Hexagonal PtZn3 from first principles

PtZn3 was built from PdZn3 (P63/mmc) by replacing Pd by Pt.

Method
r2SCAN: meta-GGA DFT (our DFT code), gave the structure
HSE06: hybrid DFT (our DFT code), relaxed for itself
PBEsol: plane-wave DFT (our DFT code), relaxed for itself

Computing times, on virtual CPUs of a shared AMD EPYC server
Method | k-points | One run
r2SCAN (our DFT code) | 8×8×8 | 32 s on 1 CPU
PBEsol (our DFT code) | 8×8×8 | 25 s on 1 CPU
r2SCAN+SOC (our DFT code) | 8×8×8 | 76 s on 1 CPU
OFR2 (VASP) | 8×8×8 | not given
HSE06 (our DFT code) | 7×7×7 | 41 s on 6 CPUs
HSE12s (our DFT code) | 7×7×7 | 38 s on 6 CPUs
One run is the wall time to compute the 8-atom cell from scratch, at fixed geometry with those k-points, plus any analysis of its bands, orbitals and charges, which differs between methods.

The resistivity is only the part that phonons cause in a perfect, ordered crystal, by the Boltzmann equation with harmonic phonons and no thermal expansion. In tests, half of 74 compounds measured 1.1 to 2 times r2SCAN's value, or 1.2 to 2.1 times PBEsol's, in part from their defects. A quarter measured more, carbides often several times as much, and a few about a third less than was computed. Spin-orbit coupling is left out, and can matter with Pt: in tests with Ta, W, Re, Ir and Pt, leaving it out put the resistivity 4 to 36% low. The mean over directions is the inverse of the mean conductivity, and is near a polycrystal's value. HSE06 tends to make a metal's bands too wide and its moments too large, so a GGA is often nearer to measurement. The density of states is a broadened average over interpolated bands, and can be 20% or more from the value at the Fermi level itself.

Properties
Formation energy (eV/atom): r2SCAN gives −0.399, HSE06 gives −0.446, PBEsol gives −0.364
Volume per atom (Å³): r2SCAN gives 13.99, HSE06 gives 14.34, PBEsol gives 13.80
Resistivity from phonons at 300 K (mean over directions), in μΩ cm: r2SCAN gives 8.65, PBEsol gives 8.63
Bulk modulus (GPa): HSE06 gives 132, PBEsol gives 149
Density of states at E_F (states/eV per atom): r2SCAN gives 0.28, HSE06 gives 0.29, PBEsol gives 0.30

It has no band gap in r2SCAN. It has none in HSE06 or HSE12s either.

Stability
At 0 K, r2SCAN finds no imaginary vibration in a supercell of 96 atoms.

Structure
The crystal is hexagonal, P63/mmc (No. 194), with a = 5.412 Å, c = 4.413 Å. Its sites are Zn 6h (0.1679, 0.3359, 1/4); Pt 2d (2/3, 1/3, 1/4).